Relaxed structures: MnZnF4

One point defect at a time was put into MnZnF4: F vacancy (next to 1 Mn and 2 Zn); Zn-on-Mn antisite; Mn interstitial. The perfect cell has 24 atoms. Its lattice was held, and the atoms relaxed.

A neutral F vacancy (next to 1 Mn and 2 Zn) in MnZnF4 (Pnc2), 24-atom cell, spin-polarized, not the ground state, relaxed in HSE06:
23
Lattice="-5.2832 4.8444 0 5.2832 4.8444 0 0 -4.8444 -5.7781" pbc="T T T"
Zn -0.007 -0.014 -5.763
F 1.709 -1.073 -5.476
F -3.594 -0.971 -5.458
F 3.573 1.098 -5.474
F -1.724 1.059 -5.448
F -0.843 -1.166 -4.214
F 0.846 1.15 -4.153
F -0.832 3.764 -4.163
Mn -2.613 -0.007 -3.834
Mn 2.621 -0.002 -3.841
Zn -5.133 2.151 -3.214
Zn -0.012 2.443 -2.861
F -1.718 1.371 -2.603
F 3.613 1.367 -2.628
F -3.61 3.449 -2.619
F 1.699 3.505 -2.616
F -0.901 3.566 -1.299
F 4.382 3.605 -1.283
F 0.859 6.1 -1.263
F 0.859 1.341 -1.234
Mn -2.701 2.442 -0.958
Mn 2.706 2.44 -0.997
Zn 5.236 4.836 -0.055

A neutral F vacancy (next to 1 Mn and 2 Zn) in MnZnF4 (Pnc2), 24-atom cell, spin-polarized, not the ground state, relaxed in PBEsol:
23
Lattice="-5.2515 4.8147 0 5.2515 4.8147 0 0 -4.8147 -5.7245" pbc="T T T"
Zn -0.024 -0.038 -5.703
Zn 0.01 -4.709 -5.64
F 1.694 -1.084 -5.415
F -3.548 -1.013 -5.426
F -1.728 1.068 -5.413
F 3.518 1.145 -5.389
F -0.866 -1.154 -4.155
F 0.84 1.143 -4.125
F -0.85 3.755 -4.054
Mn -2.644 0.017 -3.851
Mn 2.586 0.001 -3.773
Zn -5.05 2.018 -3.335
Zn -0.012 2.41 -2.807
F -3.622 3.358 -2.656
F -1.736 1.326 -2.597
F 3.635 1.382 -2.616
F 1.704 3.516 -2.61
F -0.934 3.506 -1.274
F 0.838 6.011 -1.3
F 0.923 1.352 -1.25
F 4.378 3.677 -1.137
Mn -2.735 2.381 -0.978
Mn 2.76 2.496 -1.016

A neutral F vacancy (next to 1 Mn and 2 Zn) in MnZnF4 (Pnc2), 24-atom cell, spin-polarized, not the ground state, relaxed in r2SCAN:
23
Lattice="-5.2516 4.8228 0 5.2516 4.8228 0 0 -4.8228 -5.7146" pbc="T T T"
Zn -0.016 -0.022 -5.697
F 1.692 -1.076 -5.406
F -3.569 -0.981 -5.393
F -1.712 1.065 -5.382
F 3.546 1.109 -5.392
F -0.853 -1.168 -4.162
F 0.842 1.156 -4.128
F -0.841 3.732 -4.114
Mn -2.625 0.015 -3.796
Mn 2.597 -0.003 -3.772
Zn -5.073 2.093 -3.247
Zn -0.013 2.425 -2.822
F -1.71 1.352 -2.562
F 3.622 1.368 -2.599
F -3.614 3.41 -2.603
F 1.686 3.501 -2.584
F -0.914 3.551 -1.292
F 4.377 3.63 -1.254
F 0.845 6.045 -1.284
F 0.881 1.336 -1.238
Mn 2.724 2.459 -0.991
Mn -2.708 2.416 -0.941
Zn -0.028 0.031 -0.011

A neutral Zn-on-Mn antisite in MnZnF4 (Pnc2), 24-atom cell, spin-polarized, not the ground state, relaxed in HSE06:
24
Lattice="-5.2832 4.8444 0 5.2832 4.8444 0 0 -4.8444 -5.7781" pbc="T T T"
Zn -5.244 -0.001 -5.767
Zn -0.039 0.001 -5.767
F -3.534 -1.044 -5.482
F 1.679 -1.049 -5.5
F -1.749 1.044 -5.482
F 3.604 1.049 -5.5
F -0.906 -1.114 -4.169
F -4.377 1.114 -4.169
F 0.855 1.139 -4.187
F -0.855 3.706 -4.187
Zn -2.642 0 -3.892
Mn 2.642 0 -3.867
Zn 0 -2.422 -2.894
Zn 0 2.422 -2.896
F -1.745 1.319 -2.658
F 1.745 3.525 -2.658
F 3.584 1.368 -2.609
F -3.584 3.476 -2.609
F 0.861 1.311 -1.313
F -0.861 3.534 -1.313
F 4.452 3.553 -1.277
F 0.832 6.136 -1.277
Mn -2.648 2.391 -0.985
Mn 2.648 2.454 -0.985

A neutral Zn-on-Mn antisite in MnZnF4 (Pnc2), 24-atom cell, spin-polarized, not the ground state, relaxed in PBEsol:
24
Lattice="-5.2515 4.8147 0 5.2515 4.8147 0 0 -4.8147 -5.7245" pbc="T T T"
Zn -5.213 -0.001 -5.714
Zn -0.039 0.001 -5.714
F -3.513 -1.05 -5.428
F 1.668 -1.052 -5.44
F -1.739 1.05 -5.428
F 3.583 1.052 -5.44
F 0.859 1.138 -4.16
F -0.859 3.677 -4.16
F -0.904 -1.115 -4.141
F -4.348 1.115 -4.141
Zn -2.626 0 -3.853
Mn 2.626 0 -3.823
Zn 0 -2.407 -2.868
Zn 0 2.407 -2.869
F -1.732 1.304 -2.62
F 3.561 1.352 -2.577
F -3.561 3.463 -2.577
F 1.732 3.511 -2.62
F 0.864 1.296 -1.31
F -0.864 3.518 -1.31
F 4.417 3.537 -1.277
F 0.835 6.092 -1.277
Mn -2.632 2.373 -0.97
Mn 2.632 2.442 -0.97

A neutral Zn-on-Mn antisite in MnZnF4 (Pnc2), 24-atom cell, spin-polarized, not the ground state, relaxed in r2SCAN:
24
Lattice="-5.2516 4.8228 0 5.2516 4.8228 0 0 -4.8228 -5.7146" pbc="T T T"
Zn -5.209 -0.002 -5.708
Zn -0.042 0.002 -5.708
F 1.659 -1.052 -5.424
F -3.514 -1.047 -5.41
F -1.737 1.047 -5.41
F 3.593 1.052 -5.424
F 0.854 1.147 -4.161
F -0.854 3.676 -4.161
F -0.906 -1.12 -4.136
F -4.346 1.12 -4.136
Zn -2.626 0 -3.841
Mn 2.626 0 -3.811
Zn 0 -2.411 -2.869
Zn 0 2.411 -2.868
F -1.728 1.303 -2.616
F 3.568 1.356 -2.566
F -3.568 3.467 -2.566
F 1.728 3.519 -2.616
F 0.86 1.294 -1.314
F -0.86 3.529 -1.314
F 4.424 3.55 -1.28
F 0.828 6.096 -1.28
Mn -2.633 2.375 -0.962
Mn 2.633 2.448 -0.962

A neutral Mn interstitial in MnZnF4 (Pnc2), 24-atom cell, spin-polarized, not the ground state, relaxed in HSE06:
25
Lattice="-5.2832 4.8444 0 5.2832 4.8444 0 0 -4.8444 -5.7781" pbc="T T T"
F 3.735 0.774 -5.657
F 1.859 -1.26 -5.549
F -1.653 1.295 -5.49
Zn 0.117 -0.025 -5.413
F 1.7 1.749 -4.444
F -4.396 0.971 -4.228
F -1.389 -1.803 -4.14
Mn -2.494 -0.025 -4.081
Mn 2.693 -0.089 -4.05
F -0.674 3.512 -3.959
Zn -0.005 1.659 -3.447
Zn 0.103 -0.987 -3.178
F -3.359 3.36 -2.641
F -1.779 1.28 -2.542
F 1.835 3.781 -2.543
Mn 0.087 4.877 -2.542
F -1.736 5.791 -2.485
F 0.898 1.395 -1.588
F 4.638 3.564 -1.383
Mn 2.783 2.443 -1.232
F 0.917 5.993 -1.053
F -0.754 3.661 -1.008
Mn -2.557 2.347 -0.846
Zn 0.213 0.154 -0.204
F -3.424 4.026 -0.031

A neutral Mn interstitial in MnZnF4 (Pnc2), 24-atom cell, spin-polarized, not the ground state, relaxed in PBEsol:
25
Lattice="-5.2515 4.8147 0 5.2515 4.8147 0 0 -4.8147 -5.7245" pbc="T T T"
F 3.691 0.756 -5.596
F 1.832 -1.28 -5.493
Zn 0.105 -0.037 -5.362
F -1.626 1.314 -5.426
F 1.696 1.783 -4.408
F -4.334 0.978 -4.193
F -1.353 -1.825 -4.094
Mn 2.619 -0.075 -4.008
Mn -2.437 -0.046 -4.037
F -0.666 3.505 -3.963
Zn -0.021 1.657 -3.437
Zn 0.107 -0.928 -3.137
F -3.341 3.316 -2.618
F -1.771 1.273 -2.504
F 1.83 3.76 -2.516
Mn 0.083 4.861 -2.541
F -1.752 5.735 -2.448
F 0.883 1.386 -1.577
F 4.61 3.524 -1.361
Mn 2.755 2.419 -1.216
F -0.749 3.623 -1.013
F 0.91 5.957 -1.044
Mn -2.541 2.33 -0.83
Zn 0.207 0.138 -0.18
F -3.362 4.025 -0.05

A neutral Mn interstitial in MnZnF4 (Pnc2), 24-atom cell, spin-polarized, not the ground state, relaxed in r2SCAN:
25
Lattice="-5.2516 4.8228 0 5.2516 4.8228 0 0 -4.8228 -5.7146" pbc="T T T"
F 3.693 0.739 -5.589
F 1.826 -1.278 -5.494
F -1.612 1.316 -5.415
Zn 0.113 -0.029 -5.349
F 1.694 1.779 -4.402
F -4.35 1.009 -4.192
F -1.374 -1.835 -4.095
Mn 2.64 -0.104 -3.998
Mn -2.453 -0.024 -4.025
F -0.659 3.51 -3.962
Zn -0.006 1.662 -3.418
Zn 0.105 -0.968 -3.15
F -3.345 3.309 -2.602
F -1.758 1.28 -2.497
F 1.817 3.766 -2.521
Mn 0.083 4.88 -2.535
F -1.757 5.741 -2.442
F 0.878 1.392 -1.568
F 4.615 3.527 -1.367
Mn 2.759 2.425 -1.222
F -0.747 3.64 -1.009
F 0.914 5.969 -1.037
Mn -2.534 2.338 -0.8
Zn 0.204 0.136 -0.188
F -3.37 4.049 -0.045
